Relaxed structures: NaI

In strained NaI, one Na atom in 16 was replaced by Sr or Hg. All runs used one cell of 32 atoms, in which the atoms and the lattice normal to the strained plane relaxed.

NaI (I4/mmm), under -1.2% of biaxial strain in the (001) plane, relaxed in PBEsol (VASP):
{"group": "I4/mmm", "cell": {"a": 4.466, "c": 6.436}, "sites": [["I", "2b", 0, 0, 0.5], ["Na", "2a", 0, 0, 0]]}

Sr substituting for Na in NaI (I4/mmm), under -1.2% of biaxial strain in the (001) plane, 1 in 16, relaxed in PBEsol (VASP):
{"group": "I4/mmm", "cell": {"a": 12.632, "c": 13.185}, "sites": [["I", "4d", 0, 0.5, 0.25], ["I", "4e", 0, 0, 0.2485], ["I", "8f", 0.25, 0.25, 0.25], ["I", "8i", 0, 0.2532, 0], ["I", "8j", 0, 0.2499, 0.5], ["Na", "2b", 0, 0, 0.5], ["Na", "4c", 0, 0.5, 0], ["Na", "8h", 0.2471, 0.2471, 0.5], ["Na", "16n", 0, 0.253, 0.255], ["Sr", "2a", 0, 0, 0]]}

Hg substituting for Na in NaI (I4/mmm), under -1.2% of biaxial strain in the (001) plane, 1 in 16, spin-polarized, relaxed in PBEsol (VASP):
{"group": "I4/mmm", "cell": {"a": 12.632, "c": 12.9}, "sites": [["Hg", "2a", 0, 0, 0], ["I", "4d", 0, 0.5, 0.25], ["I", "4e", 0, 0, 0.2531], ["I", "8f", 0.25, 0.25, 0.25], ["I", "8i", 0, 0.2526, 0], ["I", "8j", 0, 0.2502, 0.5], ["Na", "2b", 0, 0, 0.5], ["Na", "4c", 0, 0.5, 0], ["Na", "8h", 0.2498, 0.2498, 0.5], ["Na", "16n", 0, 0.25, 0.2501]]}
